Relaxed structures: Zn2HfO4

Biaxial strain was applied to Zn2HfO4 in the (010) plane. Positive strain is tensile. Indices refer to the conventional cell of the ordered crystal (C2/m). The atoms and the rest of the lattice relaxed, so that the only stress is the imposed one.

Zn2HfO4 (C2/m), -0.5% biaxial strain in the (010) plane, relaxed in HSE06:
{"group": "C2/m", "cell": {"a": 11.125, "b": 3.269, "c": 5.158, "beta": 106.86}, "sites": [["Hf", "2a", 0, 0, 0], ["O", "4i", 0.0796, 0.5, 0.8548], ["O", "4i", 0.1471, 0, 0.3601], ["Zn", "4i", 0.1634, 0.5, 0.5842]]}

Zn2HfO4 (C2/m), -0.5% biaxial strain in the (010) plane, relaxed in PBEsol:
{"group": "C2/m", "cell": {"a": 11.002, "b": 3.252, "c": 5.167, "beta": 107.12}, "sites": [["Hf", "2a", 0, 0, 0], ["O", "4i", 0.0843, 0.5, 0.865], ["O", "4i", 0.1452, 0, 0.3665], ["Zn", "4i", 0.1648, 0.5, 0.5912]]}

Zn2HfO4 (C2/m), -0.5% biaxial strain in the (010) plane, relaxed in r2SCAN:
{"group": "C2/m", "cell": {"a": 10.977, "b": 3.258, "c": 5.182, "beta": 107.45}, "sites": [["Hf", "2a", 0, 0, 0], ["O", "4i", 0.0866, 0.5, 0.87], ["O", "4i", 0.1439, 0, 0.3703], ["Zn", "4i", 0.1663, 0.5, 0.5955]]}

Zn2HfO4 (C2/m), -0.5% biaxial strain in the (010) plane, relaxed in r2SCAN+D3(BJ)-ATM:
{"group": "C2/m", "cell": {"a": 10.874, "b": 3.251, "c": 5.19, "beta": 107.82}, "sites": [["Hf", "2a", 0, 0, 0], ["O", "4i", 0.0908, 0.5, 0.8794], ["O", "4i", 0.1419, 0, 0.376], ["Zn", "4i", 0.168, 0.5, 0.6017]]}

Zn2HfO4 (C2/m), +0.5% biaxial strain in the (010) plane, relaxed in HSE06:
{"group": "C2/m", "cell": {"a": 11.237, "b": 3.247, "c": 5.21, "beta": 106.86}, "sites": [["Hf", "2a", 0, 0, 0], ["O", "4i", 0.0778, 0.5, 0.8504], ["O", "4i", 0.1479, 0, 0.3562], ["Zn", "4i", 0.1627, 0.5, 0.5827]]}

Zn2HfO4 (C2/m), +0.5% biaxial strain in the (010) plane, relaxed in PBEsol:
{"group": "C2/m", "cell": {"a": 11.113, "b": 3.23, "c": 5.219, "beta": 107.12}, "sites": [["Hf", "2a", 0, 0, 0], ["O", "4i", 0.0818, 0.5, 0.8585], ["O", "4i", 0.1465, 0, 0.3613], ["Zn", "4i", 0.1637, 0.5, 0.5885]]}

Zn2HfO4 (C2/m), +0.5% biaxial strain in the (010) plane, relaxed in r2SCAN:
{"group": "C2/m", "cell": {"a": 11.087, "b": 3.238, "c": 5.234, "beta": 107.45}, "sites": [["Hf", "2a", 0, 0, 0], ["O", "4i", 0.0837, 0.5, 0.8626], ["O", "4i", 0.1454, 0, 0.3647], ["Zn", "4i", 0.1649, 0.5, 0.592]]}

Zn2HfO4 (C2/m), +0.5% biaxial strain in the (010) plane, relaxed in r2SCAN+D3(BJ)-ATM:
{"group": "C2/m", "cell": {"a": 10.984, "b": 3.232, "c": 5.242, "beta": 107.82}, "sites": [["Hf", "2a", 0, 0, 0], ["O", "4i", 0.0875, 0.5, 0.8709], ["O", "4i", 0.1436, 0, 0.3699], ["Zn", "4i", 0.1664, 0.5, 0.5975]]}

Zn2HfO4 (C2/m), +1% biaxial strain in the (010) plane, relaxed in HSE06:
{"group": "C2/m", "cell": {"a": 11.292, "b": 3.236, "c": 5.236, "beta": 106.86}, "sites": [["Hf", "2a", 0, 0, 0], ["O", "4i", 0.0772, 0.5, 0.8487], ["O", "4i", 0.1482, 0, 0.3546], ["Zn", "4i", 0.1625, 0.5, 0.5822]]}

Zn2HfO4 (C2/m), +1% biaxial strain in the (010) plane, relaxed in PBEsol:
{"group": "C2/m", "cell": {"a": 11.168, "b": 3.219, "c": 5.245, "beta": 107.12}, "sites": [["Hf", "2a", 0, 0, 0], ["O", "4i", 0.0807, 0.5, 0.8556], ["O", "4i", 0.147, 0, 0.359], ["Zn", "4i", 0.1632, 0.5, 0.5872]]}

Zn2HfO4 (C2/m), +1% biaxial strain in the (010) plane, relaxed in r2SCAN:
{"group": "C2/m", "cell": {"a": 11.142, "b": 3.227, "c": 5.261, "beta": 107.45}, "sites": [["Hf", "2a", 0, 0, 0], ["O", "4i", 0.0825, 0.5, 0.8596], ["O", "4i", 0.146, 0, 0.3623], ["Zn", "4i", 0.1644, 0.5, 0.5907]]}

Zn2HfO4 (C2/m), +1% biaxial strain in the (010) plane, relaxed in r2SCAN+D3(BJ)-ATM:
{"group": "C2/m", "cell": {"a": 11.038, "b": 3.223, "c": 5.268, "beta": 107.82}, "sites": [["Hf", "2a", 0, 0, 0], ["O", "4i", 0.0861, 0.5, 0.8673], ["O", "4i", 0.1443, 0, 0.3673], ["Zn", "4i", 0.1657, 0.5, 0.5958]]}

Zn2HfO4 (C2/m), +1% biaxial strain in the (010) plane, other dimensions held, relaxed in HSE06:
{"group": "C2/m", "cell": {"a": 11.292, "b": 3.258, "c": 5.236, "beta": 106.86}, "sites": [["Hf", "2a", 0, 0, 0], ["O", "4i", 0.0766, 0.5, 0.8481], ["O", "4i", 0.1483, 0, 0.3549], ["Zn", "4i", 0.162, 0.5, 0.5808]]}

Zn2HfO4 (C2/m), +1% biaxial strain in the (010) plane, other dimensions held, relaxed in PBEsol:
{"group": "C2/m", "cell": {"a": 11.168, "b": 3.241, "c": 5.245, "beta": 107.12}, "sites": [["Hf", "2a", 0, 0, 0], ["O", "4i", 0.08, 0.5, 0.8548], ["O", "4i", 0.1472, 0, 0.3592], ["Zn", "4i", 0.1627, 0.5, 0.5857]]}

Zn2HfO4 (C2/m), +1% biaxial strain in the (010) plane, other dimensions held, relaxed in r2SCAN:
{"group": "C2/m", "cell": {"a": 11.142, "b": 3.248, "c": 5.261, "beta": 107.45}, "sites": [["Hf", "2a", 0, 0, 0], ["O", "4i", 0.0818, 0.5, 0.8586], ["O", "4i", 0.1462, 0, 0.3624], ["Zn", "4i", 0.1639, 0.5, 0.5891]]}

Zn2HfO4 (C2/m), +1% biaxial strain in the (010) plane, other dimensions held, relaxed in r2SCAN+D3(BJ)-ATM:
{"group": "C2/m", "cell": {"a": 11.038, "b": 3.242, "c": 5.268, "beta": 107.82}, "sites": [["Hf", "2a", 0, 0, 0], ["O", "4i", 0.0852, 0.5, 0.8661], ["O", "4i", 0.1445, 0, 0.3672], ["Zn", "4i", 0.1651, 0.5, 0.5942]]}
